Relaxed structures: FeCoNi

Films of FeCoNi with (11-20) faces were cut to different thicknesses. Each has the bulk's composition, and bare surfaces. The in-plane lattice was held at the bulk's, and all atoms relaxed.

FeCoNi (P3m1), spin-polarized, relaxed in PBE (VASP):
{"group": "P3m1", "cell": {"a": 4.001, "c": 2.438}, "sites": [["Co", "1c", "2/3", "1/3", 0.2836], ["Fe", "1a", 0, 0, 0.0234], ["Ni", "1b", "1/3", "2/3", 0.693]]}

The (11-20) surface of FeCoNi (P3m1), 4.0 Å film, spin-polarized, relaxed in PBE (VASP):
6
Lattice="2.4375 0 0 0 6.9294 0 0 0 15.0004" pbc="T T F"
Fe 2.05 3.376 6.428
Co 2.015 5.874 6.465
Ni 0.81 1.144 6.758
Ni 0.81 4.609 8.243
Co 2.015 2.409 8.535
Fe 2.05 6.841 8.572

The (11-20) surface of FeCoNi (P3m1), 6.0 Å film, spin-polarized, relaxed in PBE (VASP):
9
Lattice="2.4375 0 0 0 6.9294 0 0 0 17.0008" pbc="T T F"
Fe 0.171 3.455 6.509
Co 1.799 5.747 6.475
Ni 0.707 1.061 6.64
Fe 1.976 0.007 8.5
Co 1.765 2.445 8.5
Ni 0.656 4.741 8.5
Ni 0.707 1.061 10.361
Fe 0.171 3.455 10.492
Co 1.799 5.747 10.526

The (11-20) surface of FeCoNi (P3m1), 8.0 Å film, spin-polarized, relaxed in PBE (VASP):
12
Lattice="2.4375 0 0 0 6.9294 0 0 0 19.0013" pbc="T T F"
Fe 2.002 3.441 6.487
Ni 0.705 1.231 6.554
Co 1.826 5.91 6.573
Ni 0.725 4.53 8.353
Fe 0.245 6.904 8.54
Co 1.81 2.237 8.565
Co 1.81 5.702 10.437
Fe 0.245 3.439 10.461
Ni 0.725 1.065 10.649
Co 1.826 2.445 12.428
Ni 0.705 4.696 12.447
Fe 2.002 6.906 12.514

The (11-20) surface of FeCoNi (P3m1), 10.0 Å film, spin-polarized, relaxed in PBE (VASP):
15
Lattice="2.4375 0 0 0 6.9294 0 0 0 21.0017" pbc="T T F"
Fe 2.185 3.435 6.502
Co 1.817 5.861 6.468
Ni 0.76 1.173 6.671
Ni 0.731 4.654 8.369
Fe 2.174 6.904 8.531
Co 1.83 2.367 8.583
Ni 0.763 1.038 10.501
Fe 0.385 3.447 10.501
Co 1.797 5.629 10.501
Co 1.83 2.367 12.419
Fe 2.174 6.904 12.471
Ni 0.731 4.654 12.633
Ni 0.76 1.173 14.331
Fe 2.185 3.435 14.499
Co 1.817 5.861 14.533
